Orthorhombic NiAg2CuSn2 from first principles

This crystal was derived from NiAu2CuSn2 (Immm; itself made from CuAuSn by substitution) by replacing Au by Ag.

We optimised the atoms and lattice with plane-wave PBEsol in VASP, keeping the symmetry. For comparison we relaxed it with the machine-learned potential PET-OMat-S and r2SCAN (VASP).

Computing times, on virtual CPUs of a shared Intel Xeon server
Method | k-points | One run
PBEsol (VASP) | 10×10×10 | 2.5 min on 4 CPUs
r2SCAN (VASP) | 10×10×10 | 3.9 min on 16 CPUs
TM (VASP) | 10×10×10 | 3.9 min on 16 CPUs
PET-OMat-S | n/a | under 1 s on 1 CPU
One run is the wall time to compute the 6-atom cell from scratch, at fixed geometry with those k-points, plus any analysis of its bands, orbitals and charges, which differs between methods.

The properties listed below are for a state with no moment on Ni. The density of states is a broadened average over interpolated bands, and can be 20% or more from the value at the Fermi level itself.

Method | Formation energy (eV/atom) | Volume per atom (Å³) | Bulk modulus (GPa) | Density of states at E_F (states/eV per atom)
PBEsol | −0.009 | 17.39 | n/a | 0.45
PET-OMat-S | 0.012 | 18.32 | 81 | n/a
r2SCAN | 0.071 | 17.92 | n/a | 0.43

It has no band gap in PBEsol.

At 0 K, PET-OMat-S finds a vibration that is very soft or unstable.

{"space_group": "Immm (No. 71)", "abc_angstrom": [3.956, 4.18, 12.618], "angles": [90, 90, 90], "sites": [["Ni", "2d", 0, 0.5, 0], ["Cu", "2b", 0.5, 0, 0], ["Sn", "4i", 0, 0, 0.3583], ["Ag", "4i", 0, 0, 0.1372]]}